Relaxed structures: Pb5Se3Te2

In Pb5Se3Te2, every Pb atom was replaced by Cd or Sn. Each began in the structure of Pb5Se3Te2, and the atoms and the lattice relaxed within its symmetry.

Pb5Se3Te2 (Immm), relaxed in SCAN+rVV10 (VASP):
{"group": "Immm", "cell": {"a": 4.431, "b": 6.282, "c": 22.159}, "sites": [["Pb", "2a", 0, 0, 0], ["Pb", "4i", 0, 0, 0.2088], ["Pb", "4i", 0, 0, 0.4021], ["Se", "2d", 0, 0.5, 0], ["Se", "4j", 0, 0.5, 0.1968], ["Te", "4j", 0, 0.5, 0.3963]]}

Pb5Se3Te2 (Immm), relaxed in WC (SIESTA):
{"group": "Immm", "cell": {"a": 4.436, "b": 6.291, "c": 22.172}, "sites": [["Pb", "2a", 0, 0, 0], ["Pb", "4i", 0, 0, 0.2091], ["Pb", "4i", 0, 0, 0.4024], ["Se", "2d", 0, 0.5, 0], ["Se", "4j", 0, 0.5, 0.196], ["Te", "4j", 0, 0.5, 0.3959]]}

Cd5Se3Te2 (Immm), unstable to distortion according to a learned potential, relaxed in r2SCAN (our DFT code):
{"group": "Immm", "cell": {"a": 4.116, "b": 5.864, "c": 20.764}, "sites": [["Cd", "2a", 0, 0, 0], ["Cd", "4i", 0, 0, 0.2119], ["Cd", "4i", 0, 0, 0.4038], ["Se", "2d", 0, 0.5, 0], ["Se", "4j", 0, 0.5, 0.1982], ["Te", "4j", 0, 0.5, 0.3962]]}

Cd5Se3Te2 (Immm), unstable to distortion according to a learned potential, relaxed in PBEsol (our DFT code):
{"group": "Immm", "cell": {"a": 4.044, "b": 5.816, "c": 20.548}, "sites": [["Cd", "2a", 0, 0, 0], ["Cd", "4i", 0, 0, 0.2119], ["Cd", "4i", 0, 0, 0.4038], ["Se", "2d", 0, 0.5, 0], ["Se", "4j", 0, 0.5, 0.1973], ["Te", "4j", 0, 0.5, 0.3958]]}

Cd5Se3Te2 (Immm), unstable to distortion according to a learned potential, relaxed in SCAN+rVV10 (VASP):
{"group": "Immm", "cell": {"a": 4.076, "b": 5.839, "c": 20.696}, "sites": [["Cd", "2a", 0, 0, 0], ["Cd", "4i", 0, 0, 0.2118], ["Cd", "4i", 0, 0, 0.4043], ["Se", "2d", 0, 0.5, 0], ["Se", "4j", 0, 0.5, 0.1978], ["Te", "4j", 0, 0.5, 0.3962]]}

Cd5Se3Te2 (Immm), unstable to distortion according to a learned potential, relaxed in WC (SIESTA):
{"group": "Immm", "cell": {"a": 4.069, "b": 5.818, "c": 20.587}, "sites": [["Cd", "2a", 0, 0, 0], ["Cd", "4i", 0, 0, 0.212], ["Cd", "4i", 0, 0, 0.4038], ["Se", "2d", 0, 0.5, 0], ["Se", "4j", 0, 0.5, 0.1968], ["Te", "4j", 0, 0.5, 0.3955]]}

Sn5Se3Te2 (Immm), unstable to distortion according to a learned potential, relaxed in PBEsol (our DFT code):
{"group": "Immm", "cell": {"a": 4.3, "b": 6.109, "c": 21.488}, "sites": [["Se", "2d", 0, 0.5, 0], ["Se", "4j", 0, 0.5, 0.196], ["Sn", "2a", 0, 0, 0], ["Sn", "4i", 0, 0, 0.2088], ["Sn", "4i", 0, 0, 0.402], ["Te", "4j", 0, 0.5, 0.396]]}

Sn5Se3Te2 (Immm), unstable to distortion according to a learned potential, relaxed in SCAN+rVV10 (VASP):
{"group": "Immm", "cell": {"a": 4.33, "b": 6.148, "c": 21.641}, "sites": [["Se", "2d", 0, 0.5, 0], ["Se", "4j", 0, 0.5, 0.1965], ["Sn", "2a", 0, 0, 0], ["Sn", "4i", 0, 0, 0.2071], ["Sn", "4i", 0, 0, 0.4016], ["Te", "4j", 0, 0.5, 0.3966]]}

Sn5Se3Te2 (Immm), unstable to distortion according to a learned potential, relaxed in WC (SIESTA):
{"group": "Immm", "cell": {"a": 4.339, "b": 6.157, "c": 21.661}, "sites": [["Se", "2d", 0, 0.5, 0], ["Se", "4j", 0, 0.5, 0.1959], ["Sn", "2a", 0, 0, 0], ["Sn", "4i", 0, 0, 0.2086], ["Sn", "4i", 0, 0, 0.4021], ["Te", "4j", 0, 0.5, 0.3959]]}

Sn5Se3Te2 (Immm), held on the lattice of Pb5Se3Te2, relaxed in r2SCAN (our DFT code):
{"group": "Immm", "cell": {"a": 4.465, "b": 6.341, "c": 22.348}, "sites": [["Se", "2d", 0, 0.5, 0], ["Se", "4j", 0, 0.5, 0.1981], ["Sn", "2a", 0, 0, 0], ["Sn", "4i", 0, 0, 0.2084], ["Sn", "4i", 0, 0, 0.4018], ["Te", "4j", 0, 0.5, 0.3969]]}

Sn5Se3Te2 (Immm), held on the lattice of Pb5Se3Te2, relaxed in PBEsol (our DFT code):
{"group": "Immm", "cell": {"a": 4.41, "b": 6.256, "c": 22.048}, "sites": [["Se", "2d", 0, 0.5, 0], ["Se", "4j", 0, 0.5, 0.1973], ["Sn", "2a", 0, 0, 0], ["Sn", "4i", 0, 0, 0.2085], ["Sn", "4i", 0, 0, 0.4018], ["Te", "4j", 0, 0.5, 0.3966]]}

Sn5Se3Te2 (Immm), held on the lattice of Pb5Se3Te2, relaxed in SCAN+rVV10 (VASP):
{"group": "Immm", "cell": {"a": 4.43, "b": 6.281, "c": 22.159}, "sites": [["Se", "2d", 0, 0.5, 0], ["Se", "4j", 0, 0.5, 0.198], ["Sn", "2a", 0, 0, 0], ["Sn", "4i", 0, 0, 0.208], ["Sn", "4i", 0, 0, 0.4019], ["Te", "4j", 0, 0.5, 0.397]]}

Sn5Se3Te2 (Immm), held on the lattice of Pb5Se3Te2, relaxed in WC (SIESTA):
{"group": "Immm", "cell": {"a": 4.437, "b": 6.289, "c": 22.167}, "sites": [["Se", "2d", 0, 0.5, 0], ["Se", "4j", 0, 0.5, 0.1968], ["Sn", "2a", 0, 0, 0], ["Sn", "4i", 0, 0, 0.2085], ["Sn", "4i", 0, 0, 0.402], ["Te", "4j", 0, 0.5, 0.3964]]}
